Relaxed structures: ZrVI6

In ZrVI6, one I atom in 18 was replaced by Se, Br or Te. All runs used one cell of 24 atoms, in which the atoms and the lattice relaxed.

Se substituting for I in ZrVI6 (P-31m), 1 in 18, spin-polarized, not the ground state, relaxed in r2SCAN+D3(BJ):
24
Lattice="3.602 -6.2277 -6.7186 -7.1828 0 -6.7077 3.602 6.2277 -6.7186" pbc="T T T"
V 0.13 0 -16.907
I 1.194 -1.952 -15.181
I -2.215 0 -15.184
I 1.194 1.952 -15.181
I -2.398 -4.241 -15.102
I 4.941 0 -15.129
I -2.398 4.241 -15.102
Zr 0.028 0 -13.412
I -1.128 -2.003 -11.752
I -1.128 2.003 -11.752
I 2.318 0 -11.732
V 0.013 0 -10.097
I 1.15 -1.978 -8.422
I -2.277 0 -8.438
I 1.15 1.978 -8.422
Zr -0.005 0 -6.689
Zr -7.082 0 -6.641
I 2.387 -4.26 -4.985
I -1.168 -1.979 -4.999
I 2.3 0 -5.006
I -1.168 1.979 -4.999
I 2.387 4.26 -4.985
Se -5.17 0 -4.914
V 0.005 0 -3.342

Se substituting for I in ZrVI6 (P-31m), 1 in 18, spin-polarized, not the ground state, relaxed in rVV10:
24
Lattice="3.5651 -6.1658 -6.7344 -7.0916 0 -6.714 3.5651 6.1658 -6.7344" pbc="T T T"
V 0.164 0 -16.944
I 1.225 -1.979 -15.211
I -2.234 0 -15.223
I 4.858 0 -15.166
I 1.225 1.979 -15.211
I -2.337 -4.16 -15.149
I -2.337 4.16 -15.149
Zr 0.033 0 -13.443
I -1.135 -2.029 -11.764
I -1.135 2.029 -11.764
I 2.348 0 -11.74
V 0.019 0 -10.122
I -2.297 0 -8.472
I 1.163 -1.999 -8.446
I 1.163 1.999 -8.446
Zr -0.012 0 -6.695
Zr -6.961 0 -6.624
I 2.35 -4.17 -4.992
I -1.202 -1.998 -4.996
I 2.323 0 -5.006
I -1.202 1.998 -4.996
I 2.35 4.17 -4.992
Se -5.013 0 -4.903
V -0.002 0 -3.361

Br substituting for I in ZrVI6 (P-31m), 1 in 18, spin-polarized, not the ground state, relaxed in r2SCAN+D3(BJ):
24
Lattice="3.6052 -6.2508 -6.7353 -7.1776 0 -6.7182 3.6052 6.2508 -6.7353" pbc="T T T"
Zr 0.041 0 -20.169
V 0.032 0 -16.846
I 1.202 -1.976 -15.195
I -2.252 0 -15.174
I 4.933 0 -15.172
I 1.202 1.976 -15.195
I -2.395 -4.271 -15.133
I -2.395 4.271 -15.133
Zr 0.044 0 -13.471
I -1.105 -1.993 -11.768
I -1.105 1.993 -11.768
I 2.326 0 -11.749
V 0.027 0 -10.099
I 1.163 -1.985 -8.43
I -2.274 0 -8.449
I 1.163 1.985 -8.43
Zr 0.004 0 -6.722
I 2.447 -4.254 -5.029
I -1.151 -1.978 -5.007
Br -5.116 0 -5.019
I 2.303 0 -5.016
I -1.151 1.978 -5.007
I 2.447 4.254 -5.029
V 0.018 0 -3.349

Br substituting for I in ZrVI6 (P-31m), 1 in 18, spin-polarized, not the ground state, relaxed in rVV10:
24
Lattice="3.5695 -6.186 -6.7497 -7.0931 0 -6.7253 3.5695 6.186 -6.7497" pbc="T T T"
Zr 0.062 0 -20.205
V 0.05 0 -16.875
I -2.331 -4.183 -15.173
I 1.227 -1.998 -15.232
I -2.265 0 -15.217
I 4.839 0 -15.214
I 1.227 1.998 -15.232
I -2.331 4.183 -15.173
Zr 0.051 0 -13.492
I -1.112 -2.018 -11.778
I 2.359 0 -11.755
I -1.112 2.018 -11.778
V 0.032 0 -10.118
I 1.178 -2.007 -8.454
I -2.297 0 -8.48
I 1.178 2.007 -8.454
Zr -0.001 0 -6.732
I 2.406 -4.165 -5.03
I -1.173 -1.998 -5.003
Br -4.991 0 -5.009
I 2.328 0 -5.015
I -1.173 1.998 -5.003
I 2.406 4.165 -5.03
V 0.017 0 -3.357

Te substituting for I in ZrVI6 (P-31m), 1 in 18, spin-polarized, not the ground state, relaxed in r2SCAN+D3(BJ):
24
Lattice="3.5964 -6.2177 -6.7307 -7.2311 0 -6.7508 3.5964 6.2177 -6.7307" pbc="T T T"
Zr -0.002 0 -20.166
V 0.073 0 -16.933
I -2.49 -4.231 -15.179
I 1.13 -1.969 -15.198
I -2.274 0 -15.225
I 4.901 0 -15.172
I 1.13 1.969 -15.198
I -2.49 4.231 -15.179
Zr -0.025 0 -13.465
I -1.184 -1.994 -11.776
I 2.268 0 -11.773
I -1.184 1.994 -11.776
V -0.027 0 -10.122
I 1.125 -1.979 -8.456
I 1.125 1.979 -8.456
I -2.309 0 -8.449
Zr -0.017 0 -6.722
I 2.405 -4.243 -4.994
I -1.173 -1.986 -5.028
Te -4.964 0 -4.968
I 2.283 0 -5.03
I -1.173 1.986 -5.028
I 2.405 4.243 -4.994
V -0.014 0 -3.368

Te substituting for I in ZrVI6 (P-31m), 1 in 18, spin-polarized, not the ground state, relaxed in rVV10:
24
Lattice="3.565 -6.1585 -6.746 -7.1488 0 -6.7558 3.565 6.1585 -6.746" pbc="T T T"
V 0.095 0 -16.973
I -2.296 0 -15.259
I -2.428 -4.152 -15.227
I 1.154 -1.99 -15.234
I 4.838 0 -15.202
I 1.154 1.99 -15.234
I -2.428 4.152 -15.227
Zr -0.02 0 -13.485
I -1.191 -2.021 -11.785
I 2.304 0 -11.783
I -1.191 2.021 -11.785
V -0.019 0 -10.151
I 1.139 -1.999 -8.485
I -2.326 0 -8.482
I 1.139 1.999 -8.485
Zr -7.058 0 -6.679
Zr -0.015 0 -6.724
I 2.356 -4.165 -4.995
I -1.196 -2.007 -5.026
I 2.314 0 -5.028
I -1.196 2.007 -5.026
I 2.356 4.165 -4.995
Te -4.831 0 -4.948
V -0.018 0 -3.387
